Relaxed structures: IrO2

The outermost plane of O on both faces of a (100) film of IrO2 was replaced by S or Se. The film has 12 atoms in its cell. They relaxed, at the in-plane lattice that an earlier step gave it.

A (100) film of IrO2, about 9 Å thick, relaxed in PBEsol (Quantum ESPRESSO):
12
Lattice="4.4846 0 0 0 3.165 0 0 0 21.4416" pbc="T T F"
O 3.917 1.582 6.399
Ir 4.453 0 7.401
O 0.782 1.582 8.3
O 2.87 0 8.565
Ir 2.206 1.582 9.609
O 1.469 0 10.588
O 3.712 1.582 10.854
Ir 4.448 0 11.832
O 0.627 1.582 12.876
O 3.024 0 13.141
Ir 2.21 1.582 14.041
O 1.675 0 15.042

A (100) film of IrO2, about 9 Å thick, relaxed in LDA (SIESTA):
12
Lattice="4.4846 0 0 0 3.165 0 0 0 21.4416" pbc="T T F"
O 3.906 1.582 6.514
Ir 4.457 0 7.491
O 0.77 1.582 8.378
O 2.843 0 8.591
Ir 2.215 1.582 9.64
O 1.506 0 10.617
O 3.748 1.582 10.825
Ir 4.457 0 11.801
O 0.6 1.582 12.851
O 3.012 0 13.064
Ir 2.215 1.582 13.95
O 1.664 0 14.928

A (100) film of IrO2, about 9 Å thick, with S for the outermost O, relaxed in PBEsol (Quantum ESPRESSO):
12
Lattice="4.4846 0 0 0 3.165 0 0 0 21.695" pbc="T T F"
S 3.65 1.582 6.095
Ir 4.383 0 7.375
O 0.985 1.582 8.229
O 3.169 0 8.974
Ir 2.206 1.582 9.706
O 1.303 0 10.519
O 3.546 1.582 11.176
Ir 4.448 0 11.989
O 0.927 1.582 12.721
O 3.227 0 13.466
Ir 2.14 1.582 14.32
S 1.408 0 15.6

A (100) film of IrO2, about 9 Å thick, with S for the outermost O, relaxed in LDA (SIESTA):
12
Lattice="4.4846 0 0 0 3.165 0 0 0 21.695" pbc="T T F"
S 3.6 1.582 6.209
Ir 4.399 0 7.462
O 0.987 1.582 8.277
O 3.178 0 9.022
Ir 2.218 1.582 9.735
O 1.315 0 10.519
O 3.557 1.582 11.176
Ir 4.46 0 11.96
O 0.935 1.582 12.673
O 3.229 0 13.418
Ir 2.156 1.582 14.233
S 1.358 0 15.486

A (100) film of IrO2, about 9 Å thick, with Se for the outermost O, relaxed in PBEsol (Quantum ESPRESSO):
12
Lattice="4.4846 0 0 0 3.165 0 0 0 21.695" pbc="T T F"
Se 3.531 1.582 5.967
Ir 4.4 0 7.383
O 1 1.582 8.237
O 3.195 0 8.967
Ir 2.234 1.582 9.703
O 1.335 0 10.521
O 3.577 1.582 11.174
Ir 4.477 0 11.992
O 0.953 1.582 12.728
O 3.243 0 13.458
Ir 2.158 1.582 14.312
Se 1.289 0 15.728

A (100) film of IrO2, about 9 Å thick, with Se for the outermost O, relaxed in LDA (SIESTA):
12
Lattice="4.4846 0 0 0 3.165 0 0 0 21.695" pbc="T T F"
Se 3.483 1.582 6.052
Ir 4.432 0 7.482
O 0.98 1.582 8.307
O 3.191 0 8.998
Ir 2.251 1.582 9.733
O 1.36 0 10.533
O 3.602 1.582 11.162
Ir 0.008 0 11.962
O 0.949 1.582 12.697
O 3.222 0 13.388
Ir 2.189 1.582 14.213
Se 1.241 0 15.643
